Computed properties of Ga2B2AsSb3 (Pm)

Ga2B2AsSb3 was built from Ga2Al2PSb3 (Pm; itself made from GaSb by substitution) by replacing P by As, then replacing Al by B.

The geometry is from PBEsol (VASP, 520 eV cutoff) under symmetry constraints. Values from the machine-learned potential MACE-MPA-0 follow a separate relaxation.

Computing times, on virtual CPUs of a shared server
Method | k-points | One run
PBEsol (VASP) | 6×10×6 | 2.4 min on 2 CPUs
MACE-MPA-0 | n/a | under 1 s on 1 CPU
One run is the wall time to compute the 8-atom cell from scratch, at fixed geometry with those k-points, plus any analysis of its bands, orbitals and charges, which differs between methods.

The crystal is monoclinic (Pm). Its primitive cell in POSCAR format:
Ga2B2AsSb3
1.0
0 6.5429 0.0007
3.8954 0 0
0 0.0072 -6.7536
B As Ga Sb
2 1 2 3
Direct
0.9792 0.5 0.666
0.0037 0 0.1656
0.657 0.5 0.6694
0.5036 0 0.8176
0.501 0.5 0.3514
0.0989 0 0.8287
0.1022 0.5 0.3362
0.6548 0 0.1651

Method | Formation energy (eV/atom) | Volume per atom (Å³) | Bulk modulus (GPa)
PBEsol | 0.203 | 21.52 | n/a
MACE-MPA-0 | 0.173 | 22.35 | 70

It has no band gap in PBEsol. Local-orbital rev-vdW-DF2 in the program CP2K has no result, as it failed a test of convergence.

At 0 K, MACE-MPA-0 finds no imaginary vibration in a supercell of 64 atoms. In PBEsol it is unstable against its elements.